Relaxed structures: Ga3Al2BAs6

The amount of Si in Ga3Al2BAs6 was varied, by putting it in place of one B atom in cells of 72 and 48 atoms. In each cell the atoms and the lattice relaxed.

Ga3Al2BAs6 (C2), relaxed in r2SCAN+rVV10:
{"group": "C2", "cell": {"a": 5.504, "b": 16.545, "c": 5.51, "beta": 90.05}, "sites": [["Al", "2a", 0, 0.9942, 0], ["Al", "2b", 0, 0.1683, 0.5], ["As", "4c", 0.2251, 0.9081, 0.2767], ["As", "4c", 0.2272, 0.7585, 0.7232], ["As", "4c", 0.2492, 0.5833, 0.2391], ["B", "2b", 0, 0.8331, 0.5], ["Ga", "2a", 0, 0.3337, 0], ["Ga", "2a", 0, 0.6736, 0], ["Ga", "2b", 0, 0.4973, 0.5]]}

Ga3Al2BAs6 (C2), relaxed in HSE06:
{"group": "C2", "cell": {"a": 5.526, "b": 16.605, "c": 5.532, "beta": 90.03}, "sites": [["Al", "2a", 0, 0.994, 0], ["Al", "2b", 0, 0.1685, 0.5], ["As", "4c", 0.2241, 0.9078, 0.2772], ["As", "4c", 0.2263, 0.7588, 0.722], ["As", "4c", 0.25, 0.5833, 0.2389], ["B", "2b", 0, 0.8332, 0.5], ["Ga", "2a", 0, 0.3336, 0], ["Ga", "2a", 0, 0.6736, 0], ["Ga", "2b", 0, 0.4973, 0.5]]}

Si substituting for B in Ga3Al2BAs6 (C2), 16.7% Si, relaxed in r2SCAN:
{"group": "C2", "cell": {"a": 16.684, "b": 16.65, "c": 12.39, "beta": 116.41}, "sites": [["Al", "2a", 0, 0.9192, 0], ["Al", "2b", 0, 0.4183, 0.5], ["Al", "4c", 0.0827, 0.2442, 0.7495], ["Al", "4c", 0.0858, 0.7469, 0.2542], ["Al", "4c", 0.167, 0.9195, 0.5008], ["Al", "4c", 0.1687, 0.4163, 0.998], ["Al", "4c", 0.2495, 0.2436, 0.2504], ["As", "4c", 0.0379, 0.158, 0.3882], ["As", "4c", 0.0398, 0.3333, 0.8701], ["As", "4c", 0.0403, 0.835, 0.3716], ["As", "4c", 0.0422, 0.6651, 0.8763], ["As", "4c", 0.054, 0.0091, 0.8888], ["As", "4c", 0.0543, 0.5087, 0.3892], ["As", "4c", 0.1111, 0.0089, 0.6103], ["As", "4c", 0.1249, 0.5015, 0.124], ["As", "4c", 0.1267, 0.834, 0.13], ["As", "4c", 0.1267, 0.3335, 0.6306], ["As", "4c", 0.1287, 0.1579, 0.1124], ["As", "4c", 0.1294, 0.6584, 0.6097], ["As", "4c", 0.2038, 0.1584, 0.8882], ["As", "4c", 0.2048, 0.6578, 0.3869], ["As", "4c", 0.2061, 0.8337, 0.8676], ["As", "4c", 0.2076, 0.3319, 0.3726], ["As", "4c", 0.2207, 0.009, 0.3891], ["As", "4c", 0.2213, 0.5088, 0.8883], ["B", "2b", 0, 0.0835, 0.5], ["B", "4c", 0.1662, 0.0834, 0.0003], ["B", "4c", 0.1672, 0.5833, 0.4991], ["Ga", "2a", 0, 0.2465, 0], ["Ga", "2b", 0, 0.7472, 0.5], ["Ga", "4c", 0.0828, 0.924, 0.7501], ["Ga", "4c", 0.0834, 0.0827, 0.2505], ["Ga", "4c", 0.0839, 0.4198, 0.2553], ["Ga", "4c", 0.0851, 0.5809, 0.7446], ["Ga", "4c", 0.1665, 0.2463, 0.5014], ["Ga", "4c", 0.1704, 0.75, 0.002], ["Ga", "4c", 0.2446, 0.0844, 0.7458], ["Ga", "4c", 0.2499, 0.4233, 0.7491], ["Si", "2a", 0, 0.5828, 0]]}

Si substituting for B in Ga3Al2BAs6 (C2), 16.7% Si, relaxed in PBEsol:
{"group": "C2", "cell": {"a": 16.654, "b": 16.637, "c": 12.358, "beta": 116.44}, "sites": [["Al", "2a", 0, 0.9192, 0], ["Al", "2b", 0, 0.4182, 0.5], ["Al", "4c", 0.0827, 0.2436, 0.7495], ["Al", "4c", 0.086, 0.7466, 0.2544], ["Al", "4c", 0.1671, 0.9193, 0.5009], ["Al", "4c", 0.1687, 0.4159, 0.9975], ["Al", "4c", 0.2495, 0.243, 0.2505], ["As", "4c", 0.038, 0.1575, 0.3893], ["As", "4c", 0.0393, 0.3331, 0.8695], ["As", "4c", 0.0399, 0.8351, 0.3712], ["As", "4c", 0.0426, 0.6652, 0.8764], ["As", "4c", 0.0546, 0.0097, 0.8895], ["As", "4c", 0.0549, 0.5092, 0.3899], ["As", "4c", 0.1104, 0.0093, 0.6097], ["As", "4c", 0.1251, 0.5013, 0.124], ["As", "4c", 0.1271, 0.8341, 0.1305], ["As", "4c", 0.1271, 0.3336, 0.6313], ["As", "4c", 0.1287, 0.1574, 0.1115], ["As", "4c", 0.1295, 0.6579, 0.6084], ["As", "4c", 0.2038, 0.1579, 0.8892], ["As", "4c", 0.2048, 0.6571, 0.3875], ["As", "4c", 0.2057, 0.8338, 0.8667], ["As", "4c", 0.2073, 0.3316, 0.3724], ["As", "4c", 0.2213, 0.0095, 0.3899], ["As", "4c", 0.2219, 0.5093, 0.8889], ["B", "2b", 0, 0.0834, 0.5], ["B", "4c", 0.1663, 0.0834, 0.0004], ["B", "4c", 0.1673, 0.5833, 0.4988], ["Ga", "2a", 0, 0.2464, 0], ["Ga", "2b", 0, 0.7473, 0.5], ["Ga", "4c", 0.0828, 0.9246, 0.7502], ["Ga", "4c", 0.0834, 0.0828, 0.2506], ["Ga", "4c", 0.084, 0.4202, 0.2556], ["Ga", "4c", 0.0852, 0.581, 0.7442], ["Ga", "4c", 0.1665, 0.2463, 0.5018], ["Ga", "4c", 0.1707, 0.7503, 0.002], ["Ga", "4c", 0.2444, 0.0845, 0.7459], ["Ga", "4c", 0.25, 0.4239, 0.749], ["Si", "2a", 0, 0.5828, 0]]}

Si substituting for B in Ga3Al2BAs6 (C2), 16.7% Si, relaxed in r2SCAN+rVV10:
{"group": "C2", "cell": {"a": 16.634, "b": 16.587, "c": 12.353, "beta": 116.4}, "sites": [["Al", "2a", 0, 0.9191, 0], ["Al", "2b", 0, 0.4181, 0.5], ["Al", "4c", 0.0827, 0.2441, 0.7496], ["Al", "4c", 0.0858, 0.7468, 0.2542], ["Al", "4c", 0.167, 0.9194, 0.5008], ["Al", "4c", 0.1687, 0.4162, 0.9979], ["Al", "4c", 0.2495, 0.2434, 0.2504], ["As", "4c", 0.038, 0.158, 0.3883], ["As", "4c", 0.0396, 0.3333, 0.87], ["As", "4c", 0.0401, 0.835, 0.3715], ["As", "4c", 0.0423, 0.6651, 0.8764], ["As", "4c", 0.054, 0.0091, 0.8888], ["As", "4c", 0.0543, 0.5087, 0.3892], ["As", "4c", 0.1111, 0.009, 0.6103], ["As", "4c", 0.1251, 0.5016, 0.1241], ["As", "4c", 0.1268, 0.8339, 0.1301], ["As", "4c", 0.1268, 0.3335, 0.6308], ["As", "4c", 0.1286, 0.1579, 0.1123], ["As", "4c", 0.1293, 0.6583, 0.6096], ["As", "4c", 0.2038, 0.1584, 0.8884], ["As", "4c", 0.2049, 0.6577, 0.387], ["As", "4c", 0.206, 0.8337, 0.8674], ["As", "4c", 0.2075, 0.3319, 0.3725], ["As", "4c", 0.2207, 0.009, 0.3892], ["As", "4c", 0.2213, 0.5088, 0.8884], ["B", "2b", 0, 0.0834, 0.5], ["B", "4c", 0.1662, 0.0834, 0.0003], ["B", "4c", 0.1672, 0.5832, 0.4991], ["Ga", "2a", 0, 0.2465, 0], ["Ga", "2b", 0, 0.7473, 0.5], ["Ga", "4c", 0.0828, 0.9241, 0.7501], ["Ga", "4c", 0.0834, 0.0827, 0.2505], ["Ga", "4c", 0.0839, 0.42, 0.2553], ["Ga", "4c", 0.0852, 0.5808, 0.7445], ["Ga", "4c", 0.1665, 0.2464, 0.5015], ["Ga", "4c", 0.1705, 0.75, 0.002], ["Ga", "4c", 0.2445, 0.0845, 0.7458], ["Ga", "4c", 0.25, 0.4235, 0.7491], ["Si", "2a", 0, 0.5827, 0]]}

Si substituting for B in Ga3Al2BAs6 (C2), 16.7% Si, relaxed in HSE06:
{"group": "C2", "cell": {"a": 16.685, "b": 16.607, "c": 12.441, "beta": 116.59}, "sites": [["Al", "2a", 0, 0.9192, 0], ["Al", "2b", 0, 0.4182, 0.5], ["Al", "4c", 0.0827, 0.2438, 0.7497], ["Al", "4c", 0.0858, 0.7466, 0.2544], ["Al", "4c", 0.167, 0.9195, 0.5011], ["Al", "4c", 0.1685, 0.4164, 0.9978], ["Al", "4c", 0.2495, 0.2433, 0.2505], ["As", "4c", 0.0376, 0.1576, 0.389], ["As", "4c", 0.0398, 0.333, 0.8698], ["As", "4c", 0.0403, 0.8349, 0.3714], ["As", "4c", 0.0422, 0.6648, 0.8765], ["As", "4c", 0.0543, 0.0092, 0.8893], ["As", "4c", 0.0545, 0.5088, 0.3895], ["As", "4c", 0.1107, 0.0091, 0.6099], ["As", "4c", 0.1245, 0.5016, 0.1232], ["As", "4c", 0.1266, 0.8336, 0.1302], ["As", "4c", 0.1267, 0.3333, 0.6311], ["As", "4c", 0.129, 0.1575, 0.1118], ["As", "4c", 0.1299, 0.6579, 0.6086], ["As", "4c", 0.2035, 0.1579, 0.8891], ["As", "4c", 0.2045, 0.6572, 0.3873], ["As", "4c", 0.2063, 0.8336, 0.8672], ["As", "4c", 0.2077, 0.3317, 0.3723], ["As", "4c", 0.221, 0.0091, 0.3897], ["As", "4c", 0.2216, 0.5089, 0.8886], ["B", "2b", 0, 0.0833, 0.5], ["B", "4c", 0.1663, 0.0832, 0.0005], ["B", "4c", 0.1672, 0.5831, 0.4987], ["Ga", "2a", 0, 0.2466, 0], ["Ga", "2b", 0, 0.7474, 0.5], ["Ga", "4c", 0.0829, 0.9244, 0.75], ["Ga", "4c", 0.0833, 0.0836, 0.2506], ["Ga", "4c", 0.0839, 0.4203, 0.255], ["Ga", "4c", 0.0853, 0.5819, 0.7442], ["Ga", "4c", 0.1666, 0.2465, 0.5015], ["Ga", "4c", 0.1706, 0.7502, 0.0018], ["Ga", "4c", 0.2447, 0.085, 0.7461], ["Ga", "4c", 0.25, 0.9236, 0.251], ["Si", "2a", 0, 0.5831, 0]]}

Si substituting for B in Ga3Al2BAs6 (C2), 25% Si, relaxed in r2SCAN:
48
Lattice="-2.7694 -8.3156 -5.5634 -2.7694 8.3156 -5.5634 11.1449 0 -0.0336" pbc="T T T"
As -4.182 -1.391 -9.784
As 1.418 -1.393 -9.81
As -1.373 1.405 -9.727
As 4.355 1.538 -9.63
Al 0.025 -2.806 -8.358
Al 5.598 -2.831 -8.375
Ga 2.875 0.004 -8.407
Si 0.025 2.78 -8.358
B 5.598 2.777 -8.375
Ga -2.824 0.004 -8.309
As 7.154 -4.305 -7.17
As 1.533 -4.306 -7.115
As 6.84 1.538 -7.119
As 4.341 4.013 -7.132
As 1.423 1.405 -6.989
As -1.384 4.122 -6.962
As -1.368 -1.393 -6.906
As 4.232 -1.391 -6.931
Ga 5.658 -5.556 -5.66
Al -2.77 -8.209 -5.571
Ga -0.046 -5.506 -5.62
Ga -2.766 -2.882 -5.569
Ga 2.781 -2.836 -5.633
Al 5.589 0.107 -5.581
Ga 5.585 5.433 -5.583
Al 0.003 0.056 -5.527
Ga 2.866 2.809 -5.532
Ga 8.307 2.76 -5.526
Ga 0.038 5.479 -5.519
As 7.007 -1.365 -4.272
As 4.203 -4.194 -4.19
As 1.408 -1.413 -4.213
As -1.521 -4.303 -4.02
As -1.245 1.532 -4.035
As 4.342 1.523 -4.023
As 1.287 4.009 -4.037
As 6.811 4.011 -4.015
Al -0.052 -2.766 -2.782
Al 5.641 -2.766 -2.806
Ga 2.795 0.049 -2.794
Ga 8.367 0.067 -2.811
B 0.018 2.771 -2.81
B 5.571 2.771 -2.778
As 1.247 1.523 -1.566
As 6.835 1.532 -1.554
As 4.182 -1.413 -1.375
As 9.727 -1.365 -1.35
Al 5.586 0.056 -0.061

Si substituting for B in Ga3Al2BAs6 (C2), 25% Si, relaxed in PBEsol:
48
Lattice="-2.7735 -8.3156 -5.5567 -2.7735 8.3156 -5.5567 11.118 0 -0.0119" pbc="T T T"
As -4.192 -1.39 -9.778
As 1.4 -1.391 -9.791
As -1.396 1.405 -9.707
As 4.335 1.55 -9.588
Ga 2.859 -0.003 -8.386
Al 0.009 -2.804 -8.34
Al 5.568 -2.834 -8.346
Ga -2.841 -0.003 -8.294
Si 0.009 2.773 -8.34
B 5.568 2.779 -8.346
As 1.519 -4.312 -7.102
As 7.131 -4.31 -7.149
As 6.801 1.55 -7.103
As 4.323 4.008 -7.115
As 1.414 1.405 -6.972
As -1.382 -1.391 -6.888
As 4.21 -1.39 -6.901
As -1.396 4.125 -6.948
Al -2.774 -8.199 -5.565
Ga 5.636 -5.567 -5.637
Ga -0.063 -5.515 -5.611
Ga -2.769 -2.893 -5.563
Ga 2.761 -2.846 -5.617
Al 5.565 0.117 -5.557
Ga 5.561 5.422 -5.56
Al -0.009 0.06 -5.513
Ga 8.273 2.748 -5.497
Ga 2.854 2.801 -5.512
Ga 0.03 5.47 -5.505
As 6.989 -1.359 -4.258
As 4.188 -4.19 -4.174
As 1.401 -1.411 -4.205
As -1.532 -4.308 -4.008
As -1.244 1.543 -4.018
As 4.333 1.533 -3.989
As 1.273 4.004 -4.021
As 6.778 4.005 -3.986
Al -0.062 -2.761 -2.777
Al 5.627 -2.761 -2.788
Ga 2.782 0.047 -2.783
Ga 8.342 0.066 -2.789
B 0.014 2.771 -2.808
B 5.551 2.771 -2.758
As 1.232 1.533 -1.577
As 6.809 1.543 -1.548
As 4.164 -1.411 -1.36
As 9.694 -1.359 -1.32
Al 5.574 0.06 -0.053

Si substituting for B in Ga3Al2BAs6 (C2), 25% Si, relaxed in r2SCAN+rVV10:
48
Lattice="-2.7585 -8.287 -5.5457 -2.7585 8.287 -5.5457 11.1117 0 -0.0389" pbc="T T T"
As -4.164 -1.386 -9.755
As 1.42 -1.39 -9.783
As -1.366 1.399 -9.696
As 4.346 1.534 -9.603
Al 5.585 -2.821 -8.353
Ga 2.871 0.004 -8.385
B 5.585 2.768 -8.353
Al 0.029 -2.795 -8.333
Ga -2.812 0.004 -8.281
Si 0.029 2.773 -8.333
As 7.138 -4.291 -7.155
As 1.532 -4.293 -7.094
As 6.824 1.534 -7.102
As 4.332 3.998 -7.115
As 1.424 1.399 -6.971
As -1.361 -1.39 -6.883
As 4.222 -1.386 -6.912
As -1.378 4.107 -6.939
Al -2.758 -8.178 -5.553
Ga -0.044 -5.485 -5.602
Ga 5.646 -5.535 -5.648
Ga -2.755 -2.875 -5.551
Ga 2.775 -2.829 -5.618
Al 5.575 0.109 -5.567
Ga 5.571 5.412 -5.569
Al 0.005 0.058 -5.511
Ga 2.861 2.802 -5.519
Ga 8.283 2.752 -5.512
Ga 0.041 5.458 -5.503
As 6.99 -1.36 -4.265
As 4.195 -4.18 -4.182
As 1.407 -1.409 -4.203
As -1.515 -4.289 -4.006
As -1.241 1.527 -4.021
As 4.33 1.518 -4.011
As 1.285 3.994 -4.026
As 6.791 3.996 -4.004
Al -0.051 -2.754 -2.774
Al 5.627 -2.754 -2.801
Ga 2.788 0.049 -2.787
Ga 8.343 0.066 -2.807
B 0.021 2.761 -2.803
B 5.554 2.761 -2.771
As 1.245 1.518 -1.564
As 6.816 1.527 -1.553
As 4.168 -1.409 -1.372
As 9.696 -1.36 -1.349
Al 5.57 0.058 -0.064

Si substituting for B in Ga3Al2BAs6 (C2), 25% Si, relaxed in HSE06:
48
Lattice="-2.7739 -8.3133 -5.5697 -2.7739 8.3133 -5.5697 11.1642 0 -0.0342" pbc="T T T"
As -4.192 -1.39 -9.797
As 1.42 -1.393 -9.822
As -1.367 1.405 -9.732
As 4.371 1.545 -9.639
Al 0.026 -2.807 -8.367
Al 5.608 -2.835 -8.384
Ga 2.881 0.009 -8.418
Si 0.026 2.785 -8.367
B 5.608 2.776 -8.384
Ga -2.83 0.009 -8.317
As 7.182 -4.311 -7.199
As 1.535 -4.31 -7.122
As 6.845 1.545 -7.13
As 4.358 4.008 -7.15
As 1.419 1.405 -7.003
As -1.394 4.115 -6.968
As -1.369 -1.393 -6.912
As 4.243 -1.39 -6.938
Ga 5.677 -5.549 -5.679
Al -2.774 -8.201 -5.578
Ga -0.049 -5.509 -5.62
Ga -2.773 -2.886 -5.578
Ga 2.792 -2.841 -5.638
Al 5.6 0.113 -5.587
Ga 5.598 5.427 -5.587
Al 0.003 0.058 -5.534
Ga 2.875 2.804 -5.545
Ga 8.313 2.764 -5.521
Ga 0.033 5.473 -5.527
As 7.022 -1.361 -4.281
As 4.22 -4.199 -4.197
As 1.408 -1.417 -4.219
As -1.532 -4.305 -4.015
As -1.237 1.538 -4.036
As 4.355 1.525 -4.019
As 1.291 4.004 -4.043
As 6.807 4.003 -4
Al -0.057 -2.766 -2.779
Al 5.656 -2.766 -2.816
Ga 2.8 0.047 -2.798
Ga 8.382 0.076 -2.815
B 0.031 2.769 -2.823
B 5.568 2.769 -2.772
As 1.245 1.525 -1.576
As 6.836 1.538 -1.559
As 4.192 -1.417 -1.377
As 9.742 -1.361 -1.349
Al 5.596 0.058 -0.062
